Relaxed structures: ZrCo2

The amount of Hf in ZrCo2 was varied, by putting it in place of one Zr atom in cells of 24 and 12 atoms. In each cell the atoms and the lattice relaxed.

ZrCo2 (Fd-3m), relaxed in MS2 (GPAW):
{"group": "Fd-3m", "origin": 2, "cell": {"a": 6.822}, "sites": [["Co", "16c", 0, 0, 0], ["Zr", "8b", 0.125, 0.125, 0.625]]}

Hf substituting for Zr in ZrCo2 (Fd-3m), 12.5% Hf, relaxed in PBEsol (VASP):
{"group": "P-43m", "cell": {"a": 6.793}, "sites": [["Co", "4e", 0.375, 0.375, 0.375], ["Co", "12i", 0.1245, 0.1245, 0.3736], ["Hf", "1a", 0, 0, 0], ["Zr", "3c", 0, 0.5, 0.5], ["Zr", "4e", 0.2502, 0.2502, 0.7498]]}

Hf substituting for Zr in ZrCo2 (Fd-3m), 25% Hf, relaxed in PBEsol (VASP):
{"group": "P-4m2", "cell": {"a": 4.799, "c": 6.79}, "sites": [["Co", "4j", 0, 0.2491, 0.3736], ["Co", "4k", 0.2482, 0.5, 0.1241], ["Hf", "1a", 0, 0, 0], ["Zr", "1c", 0.5, 0.5, 0.5], ["Zr", "2g", 0, 0.5, 0.7497]]}

Hf substituting for Zr in ZrCo2 (Fd-3m), 25% Hf, relaxed in MS2 (GPAW):
{"group": "P-4m2", "cell": {"a": 4.815, "c": 6.811}, "sites": [["Co", "4j", 0, 0.2489, 0.3735], ["Co", "4k", 0.248, 0.5, 0.124], ["Hf", "1a", 0, 0, 0], ["Zr", "1c", 0.5, 0.5, 0.5], ["Zr", "2g", 0, 0.5, 0.7503]]}
